Relaxed structures: Hf3S3Te2Se

Sheets with different numbers of (0001) layers were taken from layered Hf3S3Te2Se, stacked as in the bulk. Each sheet stands free in vacuum, and its atoms and in-plane lattice relaxed.

A sheet of Hf3S3Te2Se (P31m), 1 layer, relaxed in PBE+D3(BJ) (VASP):
9
Lattice="6.4613 0 0 -3.2306 5.5956 0 0 0 16.2515" pbc="T T F"
S 2.166 0.022 6.507
S -1.064 1.843 6.507
S 2.129 3.73 6.507
Hf 3.245 1.891 7.843
Hf -0.029 3.73 7.843
Hf -3.216 5.57 7.843
Se -2.154 3.73 9.463
Te 4.308 0 9.758
Te 1.077 1.865 9.758

A sheet of Hf3S3Te2Se (P31m), 2 layers, relaxed in PBE+D3(BJ) (VASP):
18
Lattice="6.4462 0 0 -3.2231 5.5826 0 0 0 22.4323" pbc="T T F"
S 2.161 0.02 6.489
S -1.063 1.84 6.489
S 2.125 3.722 6.489
Hf 3.238 1.887 7.831
Hf -0.03 3.722 7.831
Hf -3.208 5.557 7.831
Se -2.149 3.722 9.466
Te 4.297 0 9.737
Te 1.074 1.861 9.737
S 2.16 0.019 12.698
S -1.063 1.842 12.698
S 2.127 3.722 12.698
Hf 3.237 1.886 14.04
Hf -0.029 3.722 14.04
Hf -3.209 5.558 14.04
Se -2.149 3.722 15.662
Te 4.297 0 15.956
Te 1.074 1.861 15.956
